Relaxed structures: Fe4Pd4Ni

Films of Fe4Pd4Ni with (001) faces were cut to different thicknesses. Each has the bulk's composition, and bare surfaces. Indices refer to the conventional cell of the ordered crystal (I4/mmm). The in-plane lattice was held at the bulk's, and all atoms relaxed.

Fe4Pd4Ni (I4/mmm), spin-polarized, relaxed in r2SCAN:
{"group": "I4/mmm", "cell": {"a": 8.19, "c": 3.585}, "sites": [["Fe", "8i", 0, 0.3353, 0], ["Ni", "2a", 0, 0, 0], ["Pd", "8h", 0.1638, 0.1638, 0.5]]}

The (001) surface of Fe4Pd4Ni (I4/mmm), 3.6 Å film, spin-polarized, relaxed in r2SCAN:
18
Lattice="8.1912 0 0 0 8.1912 0 0 0 14.8006" pbc="T T F"
Pd 1.423 1.423 6.371
Pd 6.768 1.423 6.371
Pd 1.423 6.768 6.371
Pd 6.768 6.768 6.371
Fe 4.096 1.409 6.742
Fe 1.409 4.096 6.742
Fe 6.782 4.096 6.742
Fe 4.096 6.782 6.742
Ni 4.096 4.096 6.905
Ni 0 0 7.896
Fe 2.687 0 8.058
Fe 5.504 0 8.058
Fe 0 2.687 8.058
Fe 0 5.504 8.058
Pd 2.673 2.673 8.429
Pd 5.519 2.673 8.429
Pd 2.673 5.519 8.429
Pd 5.519 5.519 8.429

The (001) surface of Fe4Pd4Ni (I4/mmm), 3.6 Å film, spin-polarized, relaxed in PBEsol:
18
Lattice="8.0297 0 0 0 8.0297 0 0 0 14.8006" pbc="T T F"
Pd 1.397 1.397 6.373
Pd 6.632 1.397 6.373
Pd 1.397 6.632 6.373
Pd 6.632 6.632 6.373
Fe 4.015 1.385 6.725
Fe 1.385 4.015 6.725
Fe 6.645 4.015 6.725
Fe 4.015 6.645 6.725
Ni 4.015 4.015 6.834
Ni 0 0 7.967
Fe 2.63 0 8.076
Fe 5.4 0 8.076
Fe 0 2.63 8.076
Fe 0 5.4 8.076
Pd 2.617 2.617 8.428
Pd 5.412 2.617 8.428
Pd 2.617 5.412 8.428
Pd 5.412 5.412 8.428

The (001) surface of Fe4Pd4Ni (I4/mmm), 5.4 Å film, spin-polarized, relaxed in r2SCAN:
27
Lattice="8.1912 0 0 0 8.1912 0 0 0 16.6013" pbc="T T F"
Pd 1.382 1.382 6.432
Pd 6.809 1.382 6.432
Pd 1.382 6.809 6.432
Pd 6.809 6.809 6.432
Fe 4.096 1.228 6.687
Fe 1.228 4.096 6.687
Ni 4.096 4.096 6.663
Fe 6.963 4.096 6.687
Fe 4.096 6.963 6.687
Ni 0 0 8.301
Fe 2.584 0 8.301
Fe 5.608 0 8.301
Fe 0 2.584 8.301
Pd 2.728 2.728 8.301
Pd 5.463 2.728 8.301
Pd 2.728 5.463 8.301
Pd 5.463 5.463 8.301
Fe 0 5.608 8.301
Fe 4.096 1.228 9.914
Fe 1.228 4.096 9.914
Ni 4.096 4.096 9.939
Fe 6.963 4.096 9.914
Fe 4.096 6.963 9.914
Pd 1.382 1.382 10.169
Pd 6.809 1.382 10.169
Pd 1.382 6.809 10.169
Pd 6.809 6.809 10.169

The (001) surface of Fe4Pd4Ni (I4/mmm), 5.4 Å film, spin-polarized, relaxed in PBEsol:
27
Lattice="8.0297 0 0 0 8.0297 0 0 0 16.6013" pbc="T T F"
Pd 1.363 1.363 6.426
Pd 6.666 1.363 6.426
Pd 1.363 6.666 6.426
Pd 6.666 6.666 6.426
Ni 4.015 4.015 6.631
Fe 4.015 1.203 6.677
Fe 1.203 4.015 6.677
Fe 6.827 4.015 6.677
Fe 4.015 6.827 6.677
Ni 0 0 8.301
Fe 2.561 0 8.301
Fe 5.469 0 8.301
Fe 0 2.561 8.301
Pd 2.673 2.673 8.301
Pd 5.357 2.673 8.301
Pd 2.673 5.357 8.301
Pd 5.357 5.357 8.301
Fe 0 5.469 8.301
Fe 4.015 1.203 9.924
Fe 1.203 4.015 9.924
Fe 6.827 4.015 9.924
Fe 4.015 6.827 9.924
Ni 4.015 4.015 9.97
Pd 1.363 1.363 10.176
Pd 6.666 1.363 10.176
Pd 1.363 6.666 10.176
Pd 6.666 6.666 10.176

The (001) surface of Fe4Pd4Ni (I4/mmm), 7.2 Å film, spin-polarized, relaxed in r2SCAN:
36
Lattice="8.1912 0 0 0 8.1912 0 0 0 18.4019" pbc="T T F"
Pd 1.383 1.383 6.471
Pd 6.808 1.383 6.471
Pd 1.383 6.808 6.471
Pd 6.808 6.808 6.471
Ni 4.096 4.096 6.649
Fe 4.096 1.251 6.668
Fe 1.251 4.096 6.668
Fe 6.94 4.096 6.668
Fe 4.096 6.94 6.668
Ni 0 0 8.232
Fe 2.712 0 8.249
Fe 5.479 0 8.249
Fe 0 2.712 8.249
Fe 0 5.479 8.249
Pd 2.75 2.75 8.313
Pd 5.441 2.75 8.313
Pd 2.75 5.441 8.313
Pd 5.441 5.441 8.313
Pd 1.346 1.346 10.089
Pd 6.846 1.346 10.089
Pd 1.346 6.846 10.089
Pd 6.846 6.846 10.089
Fe 4.096 1.384 10.152
Fe 1.384 4.096 10.152
Ni 4.096 4.096 10.17
Fe 6.808 4.096 10.152
Fe 4.096 6.808 10.152
Fe 2.845 0 11.734
Fe 5.346 0 11.734
Fe 0 2.845 11.734
Fe 0 5.346 11.734
Ni 0 0 11.753
Pd 2.712 2.712 11.931
Pd 5.479 2.712 11.931
Pd 2.712 5.479 11.931
Pd 5.479 5.479 11.931

The (001) surface of Fe4Pd4Ni (I4/mmm), 7.2 Å film, spin-polarized, relaxed in PBEsol:
36
Lattice="8.0297 0 0 0 8.0297 0 0 0 18.4019" pbc="T T F"
Pd 1.364 1.364 6.463
Pd 6.666 1.364 6.463
Pd 1.364 6.666 6.463
Pd 6.666 6.666 6.463
Ni 4.015 4.015 6.604
Fe 4.015 1.234 6.652
Fe 1.234 4.015 6.652
Fe 6.795 4.015 6.652
Fe 4.015 6.795 6.652
Ni 0 0 8.228
Fe 2.672 0 8.26
Fe 5.357 0 8.26
Fe 0 2.672 8.26
Pd 2.69 2.69 8.305
Pd 5.339 2.69 8.305
Pd 2.69 5.339 8.305
Pd 5.339 5.339 8.305
Fe 0 5.357 8.26
Pd 1.325 1.325 10.097
Fe 4.015 1.343 10.142
Pd 6.705 1.325 10.097
Fe 1.343 4.015 10.142
Fe 6.687 4.015 10.142
Pd 1.325 6.705 10.097
Fe 4.015 6.687 10.142
Pd 6.705 6.705 10.097
Ni 4.015 4.015 10.174
Ni 0 0 11.798
Fe 2.78 0 11.75
Fe 5.249 0 11.75
Fe 0 2.78 11.75
Fe 0 5.249 11.75
Pd 2.651 2.651 11.939
Pd 5.379 2.651 11.939
Pd 2.651 5.379 11.939
Pd 5.379 5.379 11.939
